Relaxed structures: LaTiAlGe2

One point defect at a time was put into LaTiAlGe2: Ti-on-Al antisite; Ti vacancy; Al-on-La antisite. The perfect cell has 25 atoms. Its lattice was held, and the atoms relaxed.

LaTiAlGe2 (I-4m2), relaxed in PBEsol:
{"group": "I-4m2", "cell": {"a": 4.068, "c": 11.921}, "sites": [["Al", "2c", 0, 0.5, 0.25], ["Ge", "4e", 0, 0, 0.387], ["La", "2a", 0, 0, 0], ["Ti", "2d", 0, 0.5, 0.75]]}

A neutral Ti-on-Al antisite in LaTiAlGe2 (I-4m2), 25-atom cell, relaxed in r2SCAN:
{"group": "I-4", "cell": {"a": 9.192, "c": 12.027}, "sites": [["Al", "8g", 0.1011, 0.6984, 0.4968], ["Ge", "4f", 0, 0.5, 0.6345], ["Ge", "8g", 0.0988, 0.1979, 0.1343], ["Ge", "8g", 0.1019, 0.1993, 0.3656], ["La", "2c", 0, 0.5, 0.25], ["La", "8g", 0.1006, 0.198, 0.7498], ["Ti", "2a", 0, 0, 0], ["Ti", "2b", 0, 0, 0.5], ["Ti", "8g", 0.1011, 0.6988, 0.9993]]}

A neutral Ti-on-Al antisite in LaTiAlGe2 (I-4m2), 25-atom cell, relaxed in PBEsol:
{"group": "I-4", "cell": {"a": 9.096, "c": 11.921}, "sites": [["Al", "8g", 0.1009, 0.6984, 0.4967], ["Ge", "4f", 0, 0.5, 0.637], ["Ge", "8g", 0.0986, 0.1973, 0.1365], ["Ge", "8g", 0.1023, 0.1992, 0.3631], ["La", "2c", 0, 0.5, 0.25], ["La", "8g", 0.1009, 0.1983, 0.7492], ["Ti", "2a", 0, 0, 0], ["Ti", "2b", 0, 0, 0.5], ["Ti", "8g", 0.101, 0.699, 0.9994]]}

A neutral Ti vacancy in LaTiAlGe2 (I-4m2), 25-atom cell, relaxed in r2SCAN:
{"group": "I-4", "cell": {"a": 9.192, "c": 12.027}, "sites": [["Al", "2c", 0, 0.5, 0.25], ["Al", "8g", 0.0967, 0.2065, 0.75], ["Ge", "4e", 0, 0, 0.121], ["Ge", "8g", 0.0999, 0.6983, 0.6192], ["Ge", "8g", 0.1033, 0.7033, 0.3835], ["La", "2b", 0, 0, 0.5], ["La", "8g", 0.0985, 0.6985, 0.9973], ["Ti", "8g", 0.0982, 0.2029, 0.2515]]}

A neutral Ti vacancy in LaTiAlGe2 (I-4m2), 25-atom cell, relaxed in PBEsol:
{"group": "I-4", "cell": {"a": 9.096, "c": 11.921}, "sites": [["Al", "2c", 0, 0.5, 0.25], ["Al", "8g", 0.097, 0.2059, 0.7499], ["Ge", "4e", 0, 0, 0.1175], ["Ge", "8g", 0.0993, 0.6975, 0.6164], ["Ge", "8g", 0.1029, 0.7032, 0.3866], ["La", "2b", 0, 0, 0.5], ["La", "8g", 0.0991, 0.6997, 0.9991], ["Ti", "8g", 0.0983, 0.203, 0.2512]]}

A neutral Al-on-La antisite in LaTiAlGe2 (I-4m2), 25-atom cell, relaxed in r2SCAN:
{"group": "I-4", "cell": {"a": 9.192, "c": 12.027}, "sites": [["Al", "2a", 0, 0, 0], ["Al", "2d", 0, 0.5, 0.75], ["Al", "8g", 0.1014, 0.2052, 0.2521], ["Ge", "4e", 0, 0, 0.382], ["Ge", "8g", 0.1007, 0.6973, 0.1114], ["Ge", "8g", 0.1061, 0.6943, 0.8805], ["La", "8g", 0.0997, 0.6983, 0.5038], ["Ti", "2c", 0, 0.5, 0.25], ["Ti", "8g", 0.0966, 0.1909, 0.7594]]}

A neutral Al-on-La antisite in LaTiAlGe2 (I-4m2), 25-atom cell, relaxed in PBEsol:
{"group": "I-4", "cell": {"a": 9.096, "c": 11.921}, "sites": [["Al", "2a", 0, 0, 0], ["Al", "2d", 0, 0.5, 0.75], ["Al", "8g", 0.1013, 0.2044, 0.2525], ["Ge", "4e", 0, 0, 0.3855], ["Ge", "8g", 0.1002, 0.6981, 0.1093], ["Ge", "8g", 0.1049, 0.6959, 0.8837], ["La", "8g", 0.0992, 0.6984, 0.5037], ["Ti", "2c", 0, 0.5, 0.25], ["Ti", "8g", 0.0973, 0.1923, 0.7578]]}
